Relaxed structures: InGa3P3As

In InGa3P3As, every In atom was replaced by Al or Sb. Each began in the structure of InGa3P3As, and the atoms and the lattice relaxed within its symmetry.

InGa3P3As (R3m), relaxed in OFR2 (VASP):
{"group": "R3m", "cell": {"a": 3.944, "c": 38.995}, "sites": [["As", "3a", 0, 0, 0.0577], ["Ga", "3a", 0, 0, 0.2496], ["Ga", "3a", 0, 0, 0.5033], ["Ga", "3a", 0, 0, 0.9955], ["In", "3a", 0, 0, 0.7526], ["P", "3a", 0, 0, 0.31], ["P", "3a", 0, 0, 0.5638], ["P", "3a", 0, 0, 0.8175]]}

InGa3P3As (R3m), relaxed in r2SCAN+SOC (our DFT code):
{"group": "R3m", "cell": {"a": 3.961, "c": 39.159}, "sites": [["As", "3a", 0, 0, 0.0578], ["Ga", "3a", 0, 0, 0.2496], ["Ga", "3a", 0, 0, 0.5034], ["Ga", "3a", 0, 0, 0.9956], ["In", "3a", 0, 0, 0.7525], ["P", "3a", 0, 0, 0.31], ["P", "3a", 0, 0, 0.5637], ["P", "3a", 0, 0, 0.8175]]}

InGa3P3As (R3m), relaxed in HISS (our DFT code):
{"group": "R3m", "cell": {"a": 3.942, "c": 38.945}, "sites": [["As", "3a", 0, 0, 0.942], ["Ga", "3a", 0, 0, 0.0043], ["Ga", "3a", 0, 0, 0.4968], ["Ga", "3a", 0, 0, 0.7504], ["In", "3a", 0, 0, 0.2475], ["P", "3a", 0, 0, 0.1826], ["P", "3a", 0, 0, 0.4363], ["P", "3a", 0, 0, 0.69]]}

InGa3P3As (R3m), relaxed in LDA (SIESTA):
{"group": "R3m", "cell": {"a": 3.936, "c": 38.882}, "sites": [["As", "3a", 0, 0, 0.9421], ["Ga", "3a", 0, 0, 0.0045], ["Ga", "3a", 0, 0, 0.4967], ["Ga", "3a", 0, 0, 0.7505], ["In", "3a", 0, 0, 0.2473], ["P", "3a", 0, 0, 0.1825], ["P", "3a", 0, 0, 0.4363], ["P", "3a", 0, 0, 0.69]]}

AlGa3P3As (R3m), relaxed in r2SCAN+SOC (our DFT code):
{"group": "R3m", "cell": {"a": 3.895, "c": 38.185}, "sites": [["Al", "3a", 0, 0, 0.2483], ["As", "3a", 0, 0, 0.9377], ["Ga", "3a", 0, 0, 0.0019], ["Ga", "3a", 0, 0, 0.4992], ["Ga", "3a", 0, 0, 0.7506], ["P", "3a", 0, 0, 0.1863], ["P", "3a", 0, 0, 0.4374], ["P", "3a", 0, 0, 0.6887]]}

AlGa3P3As (R3m), relaxed in HSE06 (our DFT code):
{"group": "R3m", "cell": {"a": 3.903, "c": 38.26}, "sites": [["Al", "3a", 0, 0, 0.7518], ["As", "3a", 0, 0, 0.0624], ["Ga", "3a", 0, 0, 0.2494], ["Ga", "3a", 0, 0, 0.5007], ["Ga", "3a", 0, 0, 0.9982], ["P", "3a", 0, 0, 0.3113], ["P", "3a", 0, 0, 0.5626], ["P", "3a", 0, 0, 0.8137]]}

AlGa3P3As (R3m), relaxed in HISS (our DFT code):
{"group": "R3m", "cell": {"a": 3.879, "c": 38.035}, "sites": [["Al", "3a", 0, 0, 0.2483], ["As", "3a", 0, 0, 0.9378], ["Ga", "3a", 0, 0, 0.0019], ["Ga", "3a", 0, 0, 0.4992], ["Ga", "3a", 0, 0, 0.7506], ["P", "3a", 0, 0, 0.1862], ["P", "3a", 0, 0, 0.4374], ["P", "3a", 0, 0, 0.6887]]}

AlGa3P3As (R3m), relaxed in LDA (SIESTA):
{"group": "R3m", "cell": {"a": 3.871, "c": 37.964}, "sites": [["Al", "3a", 0, 0, 0.2482], ["As", "3a", 0, 0, 0.9377], ["Ga", "3a", 0, 0, 0.0019], ["Ga", "3a", 0, 0, 0.4992], ["Ga", "3a", 0, 0, 0.7506], ["P", "3a", 0, 0, 0.1863], ["P", "3a", 0, 0, 0.4374], ["P", "3a", 0, 0, 0.6887]]}

SbGa3P3As (R3m), unstable to distortion according to a learned potential, relaxed in PBEsol (our DFT code):
{"group": "R3m", "cell": {"a": 3.857, "c": 42.242}, "sites": [["As", "3a", 0, 0, 0.9496], ["Ga", "3a", 0, 0, 0.0093], ["Ga", "3a", 0, 0, 0.4912], ["Ga", "3a", 0, 0, 0.7502], ["P", "3a", 0, 0, 0.1753], ["P", "3a", 0, 0, 0.4345], ["P", "3a", 0, 0, 0.6934], ["Sb", "3a", 0, 0, 0.2465]]}

SbGa3P3As (R3m), unstable to distortion according to a learned potential, relaxed in OFR2 (VASP):
{"group": "R3m", "cell": {"a": 3.855, "c": 42.353}, "sites": [["As", "3a", 0, 0, 0.95], ["Ga", "3a", 0, 0, 0.0095], ["Ga", "3a", 0, 0, 0.4909], ["Ga", "3a", 0, 0, 0.7501], ["P", "3a", 0, 0, 0.1748], ["P", "3a", 0, 0, 0.4342], ["P", "3a", 0, 0, 0.6934], ["Sb", "3a", 0, 0, 0.2471]]}

SbGa3P3As (R3m), unstable to distortion according to a learned potential, relaxed in r2SCAN+SOC (our DFT code):
{"group": "R3m", "cell": {"a": 3.874, "c": 42.679}, "sites": [["As", "3a", 0, 0, 0.9503], ["Ga", "3a", 0, 0, 0.0097], ["Ga", "3a", 0, 0, 0.4906], ["Ga", "3a", 0, 0, 0.7501], ["P", "3a", 0, 0, 0.1741], ["P", "3a", 0, 0, 0.4338], ["P", "3a", 0, 0, 0.6933], ["Sb", "3a", 0, 0, 0.248]]}

SbGa3P3As (R3m), unstable to distortion according to a learned potential, relaxed in HSE06 (our DFT code):
{"group": "R3m", "cell": {"a": 3.883, "c": 42.716}, "sites": [["As", "3a", 0, 0, 0.05], ["Ga", "3a", 0, 0, 0.2499], ["Ga", "3a", 0, 0, 0.5092], ["Ga", "3a", 0, 0, 0.9903], ["P", "3a", 0, 0, 0.307], ["P", "3a", 0, 0, 0.5663], ["P", "3a", 0, 0, 0.8255], ["Sb", "3a", 0, 0, 0.7518]]}

SbGa3P3As (R3m), unstable to distortion according to a learned potential, relaxed in HISS (our DFT code):
{"group": "R3m", "cell": {"a": 3.859, "c": 42.561}, "sites": [["As", "3a", 0, 0, 0.9503], ["Ga", "3a", 0, 0, 0.0099], ["Ga", "3a", 0, 0, 0.4905], ["Ga", "3a", 0, 0, 0.7501], ["P", "3a", 0, 0, 0.174], ["P", "3a", 0, 0, 0.4335], ["P", "3a", 0, 0, 0.693], ["Sb", "3a", 0, 0, 0.2488]]}

SbGa3P3As (R3m), unstable to distortion according to a learned potential, relaxed in LDA (SIESTA):
{"group": "R3m", "cell": {"a": 3.843, "c": 42.085}, "sites": [["As", "3a", 0, 0, 0.9498], ["Ga", "3a", 0, 0, 0.0093], ["Ga", "3a", 0, 0, 0.4912], ["Ga", "3a", 0, 0, 0.7502], ["P", "3a", 0, 0, 0.1753], ["P", "3a", 0, 0, 0.4346], ["P", "3a", 0, 0, 0.6936], ["Sb", "3a", 0, 0, 0.2459]]}
